Relaxed structures: PbCd4Se5

Shear strain was applied to PbCd4Se5 between [100] and [010]. The strain is the decrease of the right angle between them, in hundredths of a radian. Indices refer to the conventional cell of the ordered crystal (Imm2). Only the atoms relaxed in the strained cells.

PbCd4Se5 (Imm2), relaxed in PBEsol+D3(BJ) (SIESTA):
{"group": "Imm2", "cell": {"a": 4.324, "b": 22.586, "c": 6.096}, "sites": [["Cd", "4d", 0, 0.2078, 0.9909], ["Cd", "4d", 0, 0.3932, 0.0008], ["Pb", "2a", 0, 0, 0.9956], ["Se", "2b", 0, 0.5, 0.8115], ["Se", "4d", 0, 0.1123, 0.7441], ["Se", "4d", 0, 0.3012, 0.7358]]}

PbCd4Se5 (Imm2), +1.8% shear strain between [100] and [010], relaxed in HSE06 (our DFT code):
{"group": "C2", "cell": {"a": 22.999, "b": 6.235, "c": 4.382, "beta": 99.95}, "sites": [["Cd", "4c", 0.1069, 0.501, 0.6092], ["Cd", "4c", 0.2057, 0.9928, 0.2062], ["Pb", "2a", 0, 0.9998, 0], ["Se", "2b", 0, 0.3049, 0.5], ["Se", "4c", 0.1113, 0.7407, 0.1134], ["Se", "4c", 0.1998, 0.2382, 0.7007]]}

PbCd4Se5 (Imm2), +1.8% shear strain between [100] and [010], relaxed in PBEsol (our DFT code):
{"group": "C2", "cell": {"a": 22.782, "b": 6.161, "c": 4.336, "beta": 99.94}, "sites": [["Cd", "4c", 0.1067, 0.5007, 0.6097], ["Cd", "4c", 0.2062, 0.9928, 0.2068], ["Pb", "2a", 0, 0.9982, 0], ["Se", "2b", 0, 0.3067, 0.5], ["Se", "4c", 0.1115, 0.7413, 0.1142], ["Se", "4c", 0.1996, 0.2378, 0.7008]]}

PbCd4Se5 (Imm2), +1.8% shear strain between [100] and [010], relaxed in r2SCAN (our DFT code):
{"group": "C2", "cell": {"a": 23.015, "b": 6.207, "c": 4.371, "beta": 99.91}, "sites": [["Cd", "4c", 0.1068, 0.5009, 0.6093], ["Cd", "4c", 0.2063, 0.9924, 0.2067], ["Pb", "2a", 0, 0.9983, 0], ["Se", "2b", 0, 0.3067, 0.5], ["Se", "4c", 0.1117, 0.7414, 0.114], ["Se", "4c", 0.1995, 0.2379, 0.7005]]}

PbCd4Se5 (Imm2), +1.8% shear strain between [100] and [010], relaxed in PBEsol+D3(BJ) (SIESTA):
{"group": "C2", "cell": {"a": 22.928, "b": 6.092, "c": 4.325, "beta": 99.84}, "sites": [["Cd", "4c", 0.1068, 0.5007, 0.6106], ["Cd", "4c", 0.2078, 0.9909, 0.208], ["Pb", "2a", 0, 0.9953, 0], ["Se", "2b", 0, 0.3114, 0.5], ["Se", "4c", 0.1123, 0.7442, 0.1157], ["Se", "4c", 0.1988, 0.2359, 0.6999]]}

PbCd4Se5 (Imm2), +3.6% shear strain between [100] and [010], relaxed in HSE06 (our DFT code):
{"group": "C2", "cell": {"a": 22.924, "b": 6.235, "c": 4.382, "beta": 98.95}, "sites": [["Cd", "4c", 0.1069, 0.501, 0.6114], ["Cd", "4c", 0.2057, 0.9928, 0.2068], ["Pb", "2a", 0, 0.9997, 0], ["Se", "2b", 0, 0.3048, 0.5], ["Se", "4c", 0.1113, 0.7407, 0.1156], ["Se", "4c", 0.1998, 0.2382, 0.7017]]}

PbCd4Se5 (Imm2), +3.6% shear strain between [100] and [010], relaxed in PBEsol (our DFT code):
{"group": "C2", "cell": {"a": 22.708, "b": 6.161, "c": 4.337, "beta": 98.94}, "sites": [["Cd", "4c", 0.1067, 0.5007, 0.6126], ["Cd", "4c", 0.2062, 0.9928, 0.2075], ["Pb", "2a", 0, 0.9982, 0], ["Se", "2b", 0, 0.3066, 0.5], ["Se", "4c", 0.1114, 0.7413, 0.1168], ["Se", "4c", 0.1995, 0.2378, 0.7019]]}

PbCd4Se5 (Imm2), +3.6% shear strain between [100] and [010], relaxed in r2SCAN (our DFT code):
{"group": "C2", "cell": {"a": 22.94, "b": 6.207, "c": 4.372, "beta": 98.92}, "sites": [["Cd", "4c", 0.1068, 0.5009, 0.6119], ["Cd", "4c", 0.2063, 0.9925, 0.2071], ["Pb", "2a", 0, 0.9982, 0], ["Se", "2b", 0, 0.3065, 0.5], ["Se", "4c", 0.1117, 0.7414, 0.1163], ["Se", "4c", 0.1995, 0.2379, 0.7014]]}

PbCd4Se5 (Imm2), +3.6% shear strain between [100] and [010], relaxed in PBEsol+D3(BJ) (SIESTA):
{"group": "C2", "cell": {"a": 22.854, "b": 6.092, "c": 4.325, "beta": 98.84}, "sites": [["Cd", "4c", 0.1068, 0.5006, 0.6149], ["Cd", "4c", 0.2077, 0.9909, 0.2085], ["Pb", "2a", 0, 0.9954, 0], ["Se", "2b", 0, 0.3115, 0.5], ["Se", "4c", 0.1122, 0.7442, 0.1195], ["Se", "4c", 0.1989, 0.2359, 0.7013]]}

PbCd4Se5 (Imm2), +5.4% shear strain between [100] and [010], relaxed in HSE06 (our DFT code):
{"group": "C2", "cell": {"a": 22.851, "b": 6.235, "c": 4.383, "beta": 97.95}, "sites": [["Cd", "4c", 0.1068, 0.501, 0.6137], ["Cd", "4c", 0.2057, 0.9928, 0.2074], ["Pb", "2a", 0, 0.9997, 0], ["Se", "2b", 0, 0.3046, 0.5], ["Se", "4c", 0.1112, 0.7408, 0.1177], ["Se", "4c", 0.1998, 0.2382, 0.7027]]}

PbCd4Se5 (Imm2), +5.4% shear strain between [100] and [010], relaxed in PBEsol (our DFT code):
{"group": "C2", "cell": {"a": 22.636, "b": 6.161, "c": 4.338, "beta": 97.94}, "sites": [["Cd", "4c", 0.1066, 0.5007, 0.6155], ["Cd", "4c", 0.2062, 0.9928, 0.2082], ["Pb", "2a", 0, 0.9981, 0], ["Se", "2b", 0, 0.3065, 0.5], ["Se", "4c", 0.1114, 0.7413, 0.1194], ["Se", "4c", 0.1995, 0.2378, 0.7031]]}

PbCd4Se5 (Imm2), +5.4% shear strain between [100] and [010], relaxed in r2SCAN (our DFT code):
{"group": "C2", "cell": {"a": 22.867, "b": 6.207, "c": 4.372, "beta": 97.91}, "sites": [["Cd", "4c", 0.1067, 0.5009, 0.6144], ["Cd", "4c", 0.2062, 0.9925, 0.2075], ["Pb", "2a", 0, 0.9981, 0], ["Se", "2b", 0, 0.3064, 0.5], ["Se", "4c", 0.1116, 0.7414, 0.1186], ["Se", "4c", 0.1995, 0.2379, 0.7024]]}

PbCd4Se5 (Imm2), +5.4% shear strain between [100] and [010], relaxed in PBEsol+D3(BJ) (SIESTA):
{"group": "C2", "cell": {"a": 22.782, "b": 6.092, "c": 4.326, "beta": 97.84}, "sites": [["Cd", "4c", 0.1067, 0.5006, 0.6196], ["Cd", "4c", 0.2077, 0.9911, 0.2093], ["Pb", "2a", 0, 0.9951, 0], ["Se", "2b", 0, 0.3111, 0.5], ["Se", "4c", 0.1122, 0.7442, 0.1238], ["Se", "4c", 0.1988, 0.236, 0.7029]]}
